Relaxed structures from a DFT study of Ru on Nb's site in Nb2O5 (C2/c)

They can include metastable forms and reference structures, such as a clean host or a free molecule. Learned potentials proposed many of the starting structures, and made any amorphous part.

A periodic cell (Nb19O50Ru, charge +3), relaxed in HSE06:
70
Lattice="6.3972 -7.3394 0.0298 -7.8231 -2.4465 5.3619 -4.9713 -7.3394 -5.4214" pbc="T T T"
Nb -0.919 -13.411 -4.107
Nb -3.542 -10.916 -4.046
O -5.23 -6.781 -4.025
Ru -3.663 -6.057 -3.935
O -1.74 -14.993 -3.371
O -1.719 -10.104 -3.397
O -4.238 -9.474 -2.861
O 2.223 -12.095 -2.848
O -0.72 -12.488 -2.614
O -7.172 -10.038 -2.623
O -0.729 -7.604 -2.586
O -3.223 -11.855 -2.076
O 3.146 -9.495 -2.013
O -3.29 -6.958 -2.022
Nb -4.185 -13.297 -1.375
O -6.029 -12.824 -1.356
Nb -1.41 -10.944 -1.359
O 0.426 -10.373 -1.386
Nb -7.863 -8.548 -1.404
Nb -4.259 -8.499 -1.353
O -6.071 -7.922 -1.361
Nb -1.423 -6.08 -1.393
Nb 2.154 -6.091 -1.39
O 0.361 -5.441 -1.36
Nb 2.214 -10.854 -1.115
O -2.543 -14.372 -0.698
O -8.881 -11.886 -0.718
O -2.442 -9.459 -0.725
O 3.946 -7.02 -0.69
O -2.445 -4.548 -0.681
O -4.938 -10.084 -0.183
O -4.937 -5.209 -0.19
O 1.453 -7.568 -0.095
O 1.466 -2.605 -0.108
O -5.026 -14.989 0.009
O -7.803 -14.463 0.054
O -1.494 -11.989 0.072
O -7.98 -9.55 0.086
O -1.483 -7.083 0.082
O -1.465 -2.189 0.114
O -3.981 -12.614 0.628
O -3.962 -7.71 0.64
O -3.985 -2.78 0.632
O 2.446 -5.193 0.71
O -10.538 -9.868 0.917
O -6.713 -11.725 1.347
Nb -8.428 -11.08 1.324
Nb -4.889 -11.021 1.316
O -0.364 -9.238 1.318
Nb -2.158 -8.583 1.309
O -6.764 -6.805 1.291
Nb -8.551 -6.181 1.298
Nb -4.955 -6.183 1.289
Nb -2.108 -3.727 1.34
Nb 1.371 -8.505 1.406
O -0.321 -4.332 1.38
O -3.17 -10.13 1.978
O -9.601 -7.677 1.973
O -3.178 -5.215 1.993
O -5.715 -4.619 2.444
O -5.673 -9.535 2.509
O 0.72 -7.067 2.618
O -2.183 -7.587 2.781
O -8.582 -5.146 2.75
O -4.694 -2.119 3.348
O -4.674 -6.999 3.355
Nb -5.656 -3.685 3.91
Nb -2.823 -10.975 4.027
Nb -2.867 -6.086 4.011
O -1.053 -10.331 4.054

A periodic cell (Nb19O50Ru, charge +2, net moment 1 μB), relaxed in HSE06:
70
Lattice="6.3972 -7.3394 0.0298 -7.8231 -2.4465 5.3619 -4.9713 -7.3394 -5.4214" pbc="T T T"
Nb -0.774 -13.468 -4.077
Nb -3.524 -11.01 -4.065
O -5.267 -6.697 -4.017
Ru -3.546 -6.086 -3.936
O -1.727 -15.006 -3.381
O -1.711 -10.111 -3.392
O 2.227 -12.051 -2.79
O -4.228 -9.516 -2.85
O -0.732 -12.48 -2.607
O -7.169 -10.053 -2.619
O -0.737 -7.599 -2.61
O -3.231 -11.881 -2.07
O 3.171 -9.484 -1.988
O -3.273 -6.987 -2.03
Nb -4.195 -13.347 -1.384
O -6.03 -12.82 -1.365
Nb -1.412 -10.942 -1.372
O 0.396 -10.351 -1.356
Nb -7.862 -8.55 -1.398
Nb -4.254 -8.523 -1.374
O -6.073 -7.937 -1.358
Nb -1.423 -6.093 -1.383
Nb 2.168 -6.083 -1.353
O 0.365 -5.453 -1.363
Nb 2.198 -10.946 -1.261
O -2.517 -14.377 -0.696
O -8.869 -11.87 -0.706
O -2.44 -9.459 -0.717
O 3.964 -7.011 -0.674
O -2.43 -4.564 -0.695
O -4.934 -10.08 -0.162
O -4.929 -5.188 -0.165
O 1.464 -7.589 -0.102
O 1.481 -2.631 -0.097
O -5.064 -14.98 -0.013
O -7.851 -14.411 0.064
O -1.482 -11.989 0.079
O -7.957 -9.551 0.096
O -1.462 -7.089 0.091
O -1.447 -2.181 0.125
O -3.968 -12.601 0.637
O -3.952 -7.705 0.644
O -3.956 -2.795 0.632
O 2.463 -5.211 0.698
O -10.508 -9.91 0.858
Nb -8.423 -11.103 1.314
Nb -4.878 -11.025 1.331
O -0.348 -9.236 1.331
Nb -2.137 -8.592 1.319
O -6.761 -6.806 1.287
Nb -4.941 -6.194 1.297
Nb -8.536 -6.15 1.277
O -0.334 -4.331 1.347
Nb -2.139 -3.718 1.327
O -6.7 -11.733 1.365
Nb 1.436 -8.576 1.367
O -9.612 -7.68 1.945
O -3.15 -10.134 1.984
O -3.177 -5.225 1.991
O -5.644 -9.54 2.546
O -5.705 -4.634 2.466
O 0.743 -7.095 2.618
O -2.176 -7.594 2.79
O -8.571 -5.159 2.754
O -4.669 -6.998 3.351
O -4.685 -2.133 3.365
Nb -5.666 -3.693 3.928
Nb -2.839 -10.977 4.037
O -1.054 -10.343 4.047
Nb -2.869 -6.079 4.01

A periodic cell (Nb19O50Ru, charge +1, net moment 2 μB), relaxed in HSE06:
70
Lattice="6.3972 -7.3394 0.0298 -7.8231 -2.4465 5.3619 -4.9713 -7.3394 -5.4214" pbc="T T T"
Nb -0.671 -13.513 -4.066
Nb -3.518 -11.044 -4.085
O -5.294 -6.771 -4.072
Ru -3.483 -6.103 -3.95
O -1.73 -15.017 -3.381
O -1.729 -10.107 -3.4
O 2.193 -12.05 -2.784
O -4.233 -9.525 -2.845
O -0.742 -12.478 -2.605
O -7.16 -10.053 -2.614
O -0.739 -7.6 -2.588
O -3.247 -11.882 -2.064
O -3.255 -6.984 -2.065
O 3.164 -9.477 -2.001
Nb -4.195 -13.349 -1.375
Nb -1.406 -10.958 -1.391
O 0.386 -10.343 -1.355
Nb -7.852 -8.538 -1.405
Nb -4.242 -8.529 -1.383
O -6.058 -7.922 -1.368
Nb -1.418 -6.084 -1.375
O 0.366 -5.444 -1.351
O -6.03 -12.824 -1.347
Nb 2.186 -10.975 -1.306
Nb 2.173 -6.075 -1.326
O -2.504 -14.362 -0.692
O -8.863 -11.876 -0.707
O -2.443 -9.456 -0.723
O 3.955 -7.006 -0.664
O -2.435 -4.562 -0.699
O -4.939 -10.064 -0.155
O 1.458 -7.59 -0.099
O -4.932 -5.168 -0.148
O 1.46 -2.673 -0.12
O -5.034 -14.994 -0.004
O -7.856 -14.415 0.072
O -1.48 -11.979 0.076
O -7.916 -9.53 0.087
O -1.466 -7.082 0.093
O -1.455 -2.185 0.113
O -3.952 -7.684 0.648
O -3.956 -2.788 0.642
O -3.975 -12.59 0.651
O 2.448 -5.213 0.687
O -10.465 -10.016 0.769
O -6.74 -11.688 1.342
Nb -8.497 -11.061 1.308
Nb -4.925 -11.025 1.334
O -0.351 -9.223 1.337
Nb -2.146 -8.598 1.322
O -6.753 -6.785 1.298
Nb -4.939 -6.173 1.317
Nb -8.537 -6.143 1.278
O -0.35 -4.334 1.347
Nb -2.147 -3.709 1.328
Nb 1.449 -8.583 1.369
O -9.556 -7.687 1.94
O -3.159 -10.125 1.986
O -3.167 -5.223 1.998
O -5.678 -4.628 2.522
O -5.643 -9.533 2.565
O 0.736 -7.097 2.632
O -2.177 -7.593 2.79
O -8.574 -5.156 2.759
O -4.663 -6.998 3.357
O -4.682 -2.121 3.379
Nb -2.858 -10.976 4.029
O -1.075 -10.339 4.024
Nb -2.873 -6.075 4.025
Nb -5.682 -3.659 3.985

A periodic cell (Nb19O50Ru, net moment 3 μB), relaxed in HSE06:
70
Lattice="6.3972 -7.3394 0.0298 -7.8231 -2.4465 5.3619 -4.9713 -7.3394 -5.4214" pbc="T T T"
Nb -0.654 -13.51 -4.073
Nb -3.523 -11.064 -4.062
O -5.263 -6.746 -4.077
Ru -3.466 -6.102 -3.939
O -1.711 -15.015 -3.405
O -1.748 -10.117 -3.384
O 2.189 -11.966 -2.83
O -4.239 -9.547 -2.823
O -0.739 -12.489 -2.604
O -7.141 -10.053 -2.623
O -0.753 -7.59 -2.586
O -3.247 -6.993 -2.064
O -3.251 -11.927 -2.023
O 3.15 -9.456 -2.002
O -6.041 -12.809 -1.361
Nb -1.447 -10.992 -1.389
O 0.353 -10.362 -1.357
Nb -7.837 -8.535 -1.406
Nb -4.235 -8.535 -1.369
O -6.039 -7.904 -1.387
Nb -1.431 -6.086 -1.364
Nb -4.239 -13.445 -1.332
Nb 2.155 -10.98 -1.333
Nb 2.17 -6.077 -1.317
O 0.362 -5.447 -1.347
O -2.446 -14.352 -0.692
O -8.852 -11.893 -0.716
O -2.446 -9.457 -0.71
O 3.962 -7.005 -0.658
O -2.446 -4.563 -0.713
O -4.94 -14.974 -0.085
O -4.943 -10.045 -0.139
O 1.459 -7.594 -0.105
O -4.941 -5.156 -0.145
O 1.456 -2.701 -0.098
O -7.855 -14.417 0.073
O -1.47 -11.973 0.106
O -7.856 -9.517 0.076
O -1.465 -7.078 0.102
O -1.46 -2.181 0.106
O -10.367 -10.087 0.638
O -3.956 -2.783 0.644
O -3.966 -12.571 0.675
O -3.953 -7.664 0.663
O 2.454 -5.225 0.694
O -6.779 -11.65 1.313
Nb -8.595 -11.024 1.292
Nb -4.98 -11.041 1.335
O -0.355 -9.215 1.339
Nb -2.164 -8.605 1.329
O -6.752 -6.776 1.317
Nb -8.546 -6.14 1.279
Nb -4.95 -6.14 1.34
O -0.364 -4.34 1.33
Nb -2.158 -3.705 1.32
Nb 1.448 -8.59 1.368
O -9.551 -7.689 1.939
O -3.163 -10.12 1.993
O -3.16 -5.221 1.998
O -5.645 -9.53 2.573
O 0.744 -7.104 2.611
O -5.651 -4.633 2.575
O -2.176 -7.593 2.794
O -8.575 -5.167 2.772
O -4.662 -7.007 3.362
O -4.661 -2.118 3.357
Nb -2.878 -10.986 4.012
O -1.086 -10.345 4.016
Nb -2.876 -6.074 4.027
Nb -5.683 -3.615 4.045

A periodic cell (Nb19O50Ru, charge -1, net moment 2 μB), relaxed in HSE06:
70
Lattice="6.3972 -7.3394 0.0298 -7.8231 -2.4465 5.3619 -4.9713 -7.3394 -5.4214" pbc="T T T"
Nb -0.636 -13.537 -4.077
Nb -3.527 -11.078 -4.059
O -5.32 -6.777 -4.085
Ru -3.458 -6.071 -3.928
O -1.727 -15.035 -3.399
O -1.758 -10.128 -3.392
O 2.166 -11.949 -2.82
O -4.243 -9.543 -2.823
O -0.748 -12.495 -2.593
O -7.133 -10.055 -2.624
O -0.759 -7.595 -2.587
O -3.25 -6.983 -2.063
O -3.261 -11.933 -2.012
O 3.151 -9.442 -2.004
O -6.043 -12.799 -1.365
Nb -1.452 -11.018 -1.403
O 0.341 -10.35 -1.361
Nb -7.828 -8.526 -1.408
Nb -4.23 -8.534 -1.369
O -6.03 -7.897 -1.386
Nb -1.432 -6.077 -1.375
Nb -4.26 -13.48 -1.305
Nb 2.138 -10.968 -1.336
Nb 2.162 -6.074 -1.316
O 0.361 -5.445 -1.345
O -2.42 -14.34 -0.689
O -8.837 -11.91 -0.731
O -2.45 -9.453 -0.714
O 3.951 -7.003 -0.664
O -2.449 -4.561 -0.713
O -4.912 -14.96 -0.101
O -4.942 -10.036 -0.135
O 1.457 -7.603 -0.11
O -4.942 -5.144 -0.141
O 1.446 -2.722 -0.101
O -7.856 -14.423 0.074
O -1.463 -11.961 0.113
O -7.832 -9.512 0.068
O -1.465 -7.074 0.092
O -1.464 -2.182 0.101
O -10.312 -10.159 0.592
O -3.96 -12.563 0.686
O -3.95 -7.655 0.667
O 2.428 -5.227 0.682
O -3.954 -2.782 0.656
O -6.781 -11.647 1.292
Nb -8.633 -11.011 1.279
Nb -5.003 -11.046 1.333
O -0.355 -9.214 1.342
Nb -2.163 -8.61 1.318
O -6.742 -6.771 1.323
Nb -8.544 -6.14 1.293
Nb -4.957 -6.127 1.349
O -0.371 -4.346 1.332
Nb -2.156 -3.707 1.319
Nb 1.451 -8.586 1.375
O -3.162 -10.112 1.996
O -9.498 -7.664 1.955
O -3.152 -5.225 1.994
O -5.651 -9.527 2.572
O 0.742 -7.102 2.608
O -5.632 -4.64 2.597
O -2.171 -7.596 2.785
O -8.564 -5.147 2.782
O -4.657 -7.014 3.362
O -4.657 -2.117 3.362
Nb -2.875 -10.982 4.011
O -1.084 -10.336 4.02
Nb -2.867 -6.081 4.027
Nb -5.688 -3.599 4.076

A periodic cell (Nb19O50Ru, charge -2, net moment 1 μB), relaxed in HSE06:
70
Lattice="6.3972 -7.3394 0.0298 -7.8231 -2.4465 5.3619 -4.9713 -7.3394 -5.4214" pbc="T T T"
Nb -0.622 -13.54 -4.096
O -5.331 -6.772 -4.087
Nb -3.537 -11.103 -4.032
Ru -3.431 -6.108 -3.86
O -1.714 -15.051 -3.401
O -1.755 -10.114 -3.404
O 2.18 -11.954 -2.799
O -4.255 -9.538 -2.828
O -0.73 -12.494 -2.607
O -7.126 -10.059 -2.626
O -0.754 -7.587 -2.596
O -3.234 -11.901 -2.042
O 3.149 -9.438 -2.007
O -3.234 -7.017 -1.987
O -6.069 -12.754 -1.39
Nb -1.503 -11.057 -1.424
O 0.32 -10.357 -1.382
Nb -4.241 -8.555 -1.358
Nb -7.831 -8.518 -1.412
O -6.031 -7.894 -1.379
Nb -1.465 -6.082 -1.378
O 0.354 -5.456 -1.352
Nb 2.103 -10.956 -1.33
Nb 2.144 -6.07 -1.315
Nb -4.331 -13.582 -1.244
O -2.382 -14.331 -0.695
O -8.834 -11.906 -0.734
O -2.454 -9.454 -0.699
O 3.956 -7.002 -0.672
O -2.447 -4.561 -0.714
O -4.894 -14.915 -0.167
O -4.95 -10.034 -0.123
O 1.464 -7.613 -0.126
O -4.945 -5.14 -0.135
O 1.454 -2.712 -0.076
O -7.851 -14.416 0.061
O -1.452 -11.96 0.116
O -7.826 -9.516 0.062
O -1.449 -7.065 0.1
O -1.463 -2.174 0.102
O -10.296 -10.155 0.588
O -3.955 -12.552 0.681
O -3.95 -7.653 0.68
O 2.416 -5.229 0.664
O -3.95 -2.78 0.659
O -6.772 -11.659 1.293
Nb -5.001 -11.052 1.343
Nb -8.628 -11.015 1.277
O -0.356 -9.222 1.342
Nb -2.156 -8.616 1.308
O -6.733 -6.778 1.332
Nb -8.533 -6.134 1.294
O -0.381 -4.341 1.314
Nb -2.173 -3.696 1.313
Nb 1.445 -8.551 1.392
Nb -4.958 -6.129 1.356
O -9.469 -7.635 1.945
O -3.158 -10.111 1.998
O -3.159 -5.222 1.991
O -5.65 -9.528 2.569
O 0.763 -7.097 2.566
O -5.636 -4.645 2.608
O -2.169 -7.592 2.775
O -8.558 -5.137 2.786
O -4.664 -7.014 3.358
O -4.656 -2.123 3.366
Nb -2.876 -10.982 4.006
O -1.086 -10.33 4.023
Nb -2.863 -6.069 4.014
Nb -5.694 -3.607 4.093

A periodic cell (Nb19O50Ru, charge -3), relaxed in HSE06:
70
Lattice="6.3972 -7.3394 0.0298 -7.8231 -2.4465 5.3619 -4.9713 -7.3394 -5.4214" pbc="T T T"
Nb -0.612 -13.547 -4.11
O -5.339 -6.774 -4.065
Nb -3.537 -11.105 -4.029
Ru -3.427 -6.108 -3.819
O -1.715 -15.054 -3.398
O -1.753 -10.122 -3.415
O 2.188 -11.95 -2.76
O -4.263 -9.538 -2.838
O -0.727 -12.496 -2.606
O -7.122 -10.06 -2.628
O -0.759 -7.593 -2.607
O -3.232 -11.883 -2.062
O 3.164 -9.414 -2.012
O -3.25 -7.044 -1.928
O -6.074 -12.747 -1.398
Nb -1.498 -11.067 -1.445
O 0.312 -10.342 -1.387
Nb -7.835 -8.515 -1.414
O -6.039 -7.891 -1.378
Nb -1.517 -6.091 -1.419
O 0.337 -5.472 -1.36
Nb 2.101 -10.951 -1.321
Nb -4.253 -8.575 -1.349
Nb 2.12 -6.064 -1.318
Nb -4.336 -13.599 -1.216
O -2.374 -14.327 -0.698
O -8.82 -11.921 -0.748
O -2.455 -9.457 -0.698
O 3.953 -6.998 -0.673
O -2.448 -4.551 -0.71
O -4.893 -14.901 -0.16
O -4.953 -10.036 -0.112
O 1.466 -7.618 -0.129
O -4.953 -5.136 -0.124
O 1.448 -2.715 -0.08
O -7.843 -14.424 0.06
O -1.448 -11.958 0.107
O -7.807 -9.518 0.058
O -1.447 -7.056 0.086
O -1.462 -2.168 0.102
O -10.255 -10.196 0.563
O -3.951 -12.547 0.68
O -3.955 -7.654 0.687
O 2.4 -5.232 0.657
O -3.949 -2.771 0.674
O -6.76 -11.675 1.284
Nb -8.637 -11.015 1.258
O -0.358 -9.226 1.337
Nb -2.154 -8.608 1.287
O -6.728 -6.78 1.336
Nb -8.527 -6.124 1.296
O -0.385 -4.34 1.313
Nb -2.178 -3.694 1.307
Nb -5.004 -11.063 1.36
Nb 1.441 -8.54 1.405
Nb -4.956 -6.126 1.365
O -9.451 -7.609 1.93
O -3.148 -10.098 1.997
O -3.15 -5.225 1.991
O -5.66 -9.529 2.566
O 0.761 -7.099 2.562
O -5.626 -4.643 2.61
O -2.16 -7.591 2.766
O -8.543 -5.116 2.791
O -4.672 -7.019 3.358
O -4.656 -2.122 3.37
Nb -2.878 -10.976 4.001
O -1.08 -10.318 4.031
Nb -2.855 -6.08 4.007
Nb -5.696 -3.608 4.11

A periodic cell (Nb19O50Ru, charge +3), relaxed in DD-RSH-CAM:
70
Lattice="6.3972 -7.3394 0.0298 -7.8231 -2.4465 5.3619 -4.9713 -7.3394 -5.4214" pbc="T T T"
Nb -0.944 -13.397 -4.116
Nb -3.535 -10.889 -4.03
O -5.246 -6.753 -4.024
Ru -3.693 -6.047 -3.927
O -1.746 -14.98 -3.358
O -1.711 -10.095 -3.398
O 2.234 -12.111 -2.83
O -4.217 -9.474 -2.846
O -0.737 -12.476 -2.635
O -7.188 -10.027 -2.644
O -0.746 -7.599 -2.608
O -3.226 -11.861 -2.081
O 3.149 -9.51 -2.014
O -3.303 -6.965 -2.012
Nb -4.172 -13.292 -1.369
O -6.021 -12.866 -1.355
Nb -1.402 -10.95 -1.367
O 0.434 -10.411 -1.383
Nb -7.87 -8.558 -1.416
O -6.073 -7.966 -1.351
Nb -1.428 -6.088 -1.407
Nb 2.156 -6.102 -1.388
O 0.358 -5.482 -1.364
Nb -4.257 -8.505 -1.337
Nb 2.225 -10.853 -1.093
O -2.548 -14.384 -0.696
O -8.875 -11.905 -0.727
O -2.441 -9.469 -0.72
O 3.95 -7.03 -0.686
O -2.443 -4.554 -0.669
O -4.923 -10.086 -0.163
O -4.917 -5.208 -0.172
O 1.474 -7.557 -0.075
O 1.49 -2.583 -0.086
O -5.033 -14.975 0.045
O -7.819 -14.475 0.035
O -1.5 -11.998 0.043
O -8.015 -9.566 0.061
O -1.501 -7.093 0.059
O -1.477 -2.198 0.093
O -3.976 -12.609 0.62
O -3.965 -7.708 0.63
O -3.99 -2.769 0.624
O 2.442 -5.178 0.708
O -10.57 -9.831 0.944
Nb -8.416 -11.076 1.317
Nb -4.871 -11.016 1.327
O -0.363 -9.201 1.315
Nb -2.159 -8.574 1.291
O -6.76 -6.773 1.289
Nb -8.555 -6.177 1.296
Nb -4.951 -6.181 1.294
Nb -2.104 -3.726 1.334
O -6.706 -11.693 1.351
Nb 1.371 -8.484 1.421
O -0.318 -4.292 1.383
O -3.173 -10.121 1.979
O -9.585 -7.653 1.994
O -3.167 -5.206 1.997
O -5.663 -9.545 2.525
O -5.701 -4.635 2.451
O 0.729 -7.073 2.636
O -8.59 -5.13 2.726
O -2.197 -7.582 2.755
O -4.675 -7.015 3.347
O -4.696 -2.133 3.334
Nb -5.644 -3.702 3.903
Nb -2.821 -10.981 4.023
O -1.045 -10.372 4.049
Nb -2.863 -6.104 3.998

A periodic cell (Nb19O50Ru, charge +1, net moment 2 μB), relaxed in DD-RSH-CAM:
70
Lattice="6.3972 -7.3394 0.0298 -7.8231 -2.4465 5.3619 -4.9713 -7.3394 -5.4214" pbc="T T T"
Nb -0.668 -13.494 -4.068
Nb -3.512 -11.038 -4.074
O -5.259 -6.74 -4.035
Ru -3.483 -6.155 -3.85
O -1.714 -14.992 -3.382
O -1.733 -10.095 -3.388
O 2.185 -11.988 -2.794
O -4.22 -9.53 -2.818
O -0.755 -12.469 -2.624
O -7.173 -10.041 -2.636
O -0.764 -7.579 -2.604
O -3.251 -11.891 -2.07
O -3.263 -6.992 -2.073
O 3.159 -9.473 -2.01
Nb -4.19 -13.363 -1.38
Nb -1.413 -10.961 -1.39
Nb -7.857 -8.556 -1.419
Nb -4.254 -8.563 -1.353
O -6.06 -7.955 -1.37
Nb -1.402 -6.079 -1.373
O -6.028 -12.869 -1.339
Nb 2.184 -10.981 -1.314
O 0.372 -10.375 -1.335
Nb 2.191 -6.084 -1.314
O 0.377 -5.472 -1.339
O -2.525 -14.385 -0.685
O -8.85 -11.898 -0.705
O -2.448 -9.463 -0.71
O -2.436 -4.57 -0.702
O 3.971 -7.013 -0.65
O -5.01 -15.042 -0.086
O -4.93 -10.059 -0.131
O 1.482 -7.58 -0.084
O -4.915 -5.156 -0.126
O 1.477 -2.672 -0.096
O -7.846 -14.435 0.057
O -1.505 -11.999 0.05
O -7.919 -9.536 0.062
O -1.48 -7.086 0.075
O -1.467 -2.195 0.085
O -3.98 -12.578 0.647
O -3.957 -7.666 0.645
O -3.952 -2.768 0.644
O -10.439 -10.023 0.7
O 2.46 -5.2 0.688
O -6.755 -11.63 1.344
Nb -8.527 -11.036 1.301
O -0.354 -9.179 1.337
Nb -2.155 -8.588 1.316
O -6.761 -6.742 1.297
Nb -4.943 -6.153 1.33
Nb -8.554 -6.144 1.267
O -0.353 -4.29 1.346
Nb -2.156 -3.7 1.316
Nb -4.933 -11.03 1.352
Nb 1.452 -8.579 1.372
O -3.164 -10.115 1.987
O -9.579 -7.696 1.956
O -3.157 -5.211 2.005
O -5.623 -9.534 2.587
O 0.764 -7.09 2.625
O -5.651 -4.636 2.562
O -8.6 -5.159 2.729
O -2.193 -7.585 2.77
O -4.658 -7.01 3.357
O -4.678 -2.127 3.359
Nb -2.868 -10.988 4.015
O -1.08 -10.388 4.01
Nb -2.874 -6.086 4.019
Nb -5.677 -3.653 4.016

A periodic cell (Nb19O50Ru, net moment 3 μB), relaxed in DD-RSH-CAM:
70
Lattice="6.3972 -7.3394 0.0298 -7.8231 -2.4465 5.3619 -4.9713 -7.3394 -5.4214" pbc="T T T"
Nb -0.655 -13.51 -4.077
Nb -3.518 -11.053 -4.061
O -5.27 -6.734 -4.068
Ru -3.461 -6.096 -3.932
O -1.714 -15.003 -3.396
O -1.743 -10.107 -3.381
O 2.196 -11.974 -2.811
O -4.222 -9.554 -2.801
O -0.753 -12.481 -2.624
O -7.157 -10.044 -2.646
O -0.768 -7.585 -2.606
O -3.251 -7.003 -2.064
O -3.249 -11.93 -2.032
O 3.149 -9.466 -2.007
O -6.038 -12.854 -1.359
Nb -1.446 -10.992 -1.396
O 0.358 -10.398 -1.355
Nb -7.842 -8.54 -1.417
Nb -4.236 -8.54 -1.363
O -6.042 -7.942 -1.382
Nb -1.434 -6.09 -1.376
Nb -4.226 -13.433 -1.332
Nb 2.164 -10.986 -1.327
Nb 2.172 -6.082 -1.307
O 0.362 -5.487 -1.347
O -2.456 -14.363 -0.685
O -8.844 -11.905 -0.714
O -2.444 -9.467 -0.706
O 3.963 -7.013 -0.654
O -2.445 -4.574 -0.706
O -4.938 -14.974 -0.055
O -4.927 -10.037 -0.117
O 1.475 -7.587 -0.083
O -4.922 -5.147 -0.121
O 1.472 -2.694 -0.083
O -7.87 -14.428 0.054
O -1.486 -11.982 0.081
O -7.871 -9.524 0.05
O -1.482 -7.086 0.078
O -1.476 -2.192 0.082
O -10.365 -10.082 0.631
O -3.957 -2.774 0.641
O -3.971 -12.561 0.665
O -3.956 -7.654 0.659
O 2.446 -5.212 0.688
O -6.778 -11.611 1.311
Nb -8.599 -11.015 1.283
Nb -4.976 -11.034 1.343
O -0.354 -9.176 1.34
Nb -2.168 -8.598 1.321
O -6.755 -6.733 1.315
Nb -8.553 -6.134 1.273
Nb -4.947 -6.134 1.349
O -0.361 -4.302 1.334
Nb -2.159 -3.699 1.311
Nb 1.455 -8.584 1.376
O -9.551 -7.682 1.948
O -3.159 -10.109 2
O -3.156 -5.213 2.003
O -5.629 -9.537 2.595
O 0.76 -7.108 2.637
O -5.633 -4.639 2.598
O -8.596 -5.156 2.747
O -2.19 -7.588 2.773
O -4.663 -7.017 3.358
O -4.664 -2.125 3.352
Nb -2.881 -10.988 4.008
O -1.084 -10.386 4.018
Nb -2.879 -6.083 4.02
Nb -5.678 -3.62 4.053

A periodic cell (Nb19O50Ru, charge -1, net moment 2 μB), relaxed in DD-RSH-CAM:
70
Lattice="6.3972 -7.3394 0.0298 -7.8231 -2.4465 5.3619 -4.9713 -7.3394 -5.4214" pbc="T T T"
Nb -0.642 -13.53 -4.084
Nb -3.522 -11.069 -4.052
O -5.328 -6.751 -4.081
Ru -3.453 -6.063 -3.922
O -1.725 -15.024 -3.392
O -1.755 -10.116 -3.388
O 2.176 -11.955 -2.799
O -4.227 -9.55 -2.801
O -0.763 -12.485 -2.614
O -7.149 -10.047 -2.647
O -0.775 -7.588 -2.609
O -3.254 -6.991 -2.067
O -3.261 -11.942 -2.018
O 3.149 -9.454 -2.009
O -6.044 -12.841 -1.364
Nb -1.458 -11.023 -1.411
O 0.343 -10.389 -1.36
Nb -7.834 -8.533 -1.417
Nb -4.225 -8.54 -1.362
O -6.031 -7.936 -1.385
Nb -1.436 -6.086 -1.384
Nb -4.253 -13.483 -1.298
Nb 2.145 -10.975 -1.328
Nb 2.168 -6.082 -1.305
O 0.361 -5.486 -1.345
O -2.42 -14.353 -0.682
O -8.831 -11.924 -0.726
O -2.449 -9.462 -0.709
O 3.954 -7.013 -0.658
O -2.446 -4.572 -0.709
O -4.903 -14.951 -0.079
O -4.926 -10.026 -0.112
O 1.473 -7.595 -0.087
O -4.925 -5.135 -0.119
O 1.461 -2.715 -0.082
O -7.847 -9.521 0.044
O -7.873 -14.433 0.053
O -1.479 -11.97 0.089
O -1.48 -7.083 0.069
O -1.48 -2.191 0.078
O -10.306 -10.156 0.582
O -3.963 -12.551 0.68
O -3.953 -7.644 0.663
O 2.419 -5.213 0.674
O -3.957 -2.771 0.652
O -6.777 -11.608 1.292
Nb -8.637 -11.005 1.27
Nb -4.996 -11.036 1.342
O -0.355 -9.175 1.343
Nb -2.168 -8.602 1.31
O -6.743 -6.729 1.323
Nb -8.55 -6.132 1.284
O -0.371 -4.306 1.333
Nb -2.162 -3.699 1.311
Nb 1.457 -8.578 1.384
Nb -4.952 -6.119 1.357
O -3.157 -10.1 2.003
O -9.494 -7.654 1.962
O -3.149 -5.214 1.999
O -5.635 -9.535 2.595
O 0.758 -7.111 2.632
O -5.615 -4.649 2.618
O -2.186 -7.588 2.763
O -8.583 -5.138 2.758
O -4.66 -7.025 3.357
O -4.66 -2.128 3.356
Nb -2.88 -10.987 4.003
O -1.083 -10.378 4.022
Nb -2.872 -6.089 4.019
Nb -5.681 -3.607 4.083

A periodic cell (Nb19O50Ru, charge -2, net moment 1 μB), relaxed in DD-RSH-CAM:
70
Lattice="6.3972 -7.3394 0.0298 -7.8231 -2.4465 5.3619 -4.9713 -7.3394 -5.4214" pbc="T T T"
Nb -0.62 -13.534 -4.102
O -5.337 -6.758 -4.082
Nb -3.531 -11.09 -4.03
Ru -3.425 -6.102 -3.851
O -1.715 -15.037 -3.393
O -1.747 -10.1 -3.402
O 2.189 -11.959 -2.786
O -4.237 -9.54 -2.806
O -0.739 -12.486 -2.629
O -7.142 -10.049 -2.649
O -0.773 -7.579 -2.617
O -3.226 -11.9 -2.055
O 3.148 -9.449 -2.01
O -3.236 -7.022 -1.991
O -6.076 -12.79 -1.396
Nb -1.51 -11.062 -1.435
O 0.327 -10.393 -1.38
Nb -7.836 -8.524 -1.416
O -6.032 -7.931 -1.378
Nb -1.468 -6.089 -1.382
O 0.355 -5.495 -1.351
Nb 2.109 -10.966 -1.326
Nb -4.235 -8.558 -1.348
Nb 2.149 -6.075 -1.308
Nb -4.334 -13.592 -1.229
O -2.38 -14.345 -0.687
O -8.828 -11.92 -0.73
O -2.453 -9.462 -0.693
O 3.957 -7.014 -0.663
O -2.443 -4.574 -0.707
O -4.892 -14.908 -0.161
O -4.933 -10.025 -0.101
O 1.481 -7.604 -0.101
O -4.929 -5.132 -0.114
O 1.468 -2.701 -0.059
O -7.866 -14.429 0.042
O -7.836 -9.526 0.041
O -1.469 -11.968 0.092
O -1.462 -7.074 0.084
O -1.479 -2.187 0.077
O -10.287 -10.152 0.577
O -3.96 -12.542 0.672
O -3.953 -7.642 0.676
O 2.405 -5.216 0.656
O -3.952 -2.769 0.652
O -6.767 -11.622 1.292
Nb -8.632 -11.007 1.267
O -0.357 -9.184 1.344
Nb -2.161 -8.608 1.304
O -6.737 -6.734 1.331
Nb -8.545 -6.129 1.284
O -0.379 -4.3 1.319
Nb -2.179 -3.689 1.305
Nb -4.997 -11.045 1.353
Nb 1.45 -8.546 1.403
Nb -4.951 -6.122 1.363
O -3.153 -10.099 2.006
O -9.471 -7.628 1.959
O -3.156 -5.212 1.997
O -5.635 -9.538 2.592
O 0.779 -7.104 2.59
O -5.618 -4.652 2.626
O -2.182 -7.586 2.757
O -8.577 -5.124 2.757
O -4.669 -7.025 3.351
O -4.659 -2.133 3.361
Nb -2.881 -10.986 3.999
O -1.084 -10.371 4.027
Nb -2.873 -6.08 4.008
Nb -5.687 -3.614 4.099
